Trigonal WMoB4 from first principles

The starting structure is that of MoB2 (R-3m), with 1/2 of the Mo replaced by W in one ordered arrangement.

Structure relaxed by PBEsol in the program VASP. Relaxed separately: the machine-learned potential PET-MAD-S 1.6.

Computing times, on virtual CPUs of a shared server
Method | k-points | One run
PBEsol (VASP) | 13×13×13 | 2.8 min on 1 CPU
PET-MAD-S 1.6 | n/a | under 1 s on 1 CPU
One run is the wall time to compute the 6-atom cell from scratch, at fixed geometry with those k-points, plus any analysis of its bands, orbitals and charges, which differs between methods.

The density of states is a broadened average over interpolated bands, and can be 20% or more from the value at the Fermi level itself.

data_WMoB4
_symmetry_space_group_name_H-M 'R3m'
_symmetry_Int_Tables_number 160
_cell_length_a 3.001
_cell_length_b 3.001
_cell_length_c 20.875
_cell_angle_alpha 90
_cell_angle_beta 90
_cell_angle_gamma 120
loop_
_atom_site_label
_atom_site_fract_x
_atom_site_fract_y
_atom_site_fract_z
B1 0 0 0.8181
B2 0 0 0.1819
B3 0 0 0.3322
B4 0 0 0.6681
Mo1 0 0 0.0757
W1 0 0 0.924

Formation energy (eV/atom): PBEsol gives −0.438, PET-MAD-S 1.6 gives −0.410
Volume per atom (Å³): PBEsol gives 9.05, PET-MAD-S 1.6 gives 9.13
Bulk modulus (GPa): PET-MAD-S 1.6 gives 255
Density of states at E_F (states/eV per atom): PBEsol gives 0.30

It has no band gap in PBEsol, and the states at the Fermi level are mainly Mo d and W d.

At 0 K, PET-MAD-S 1.6 finds no imaginary vibration in a supercell of 24 atoms.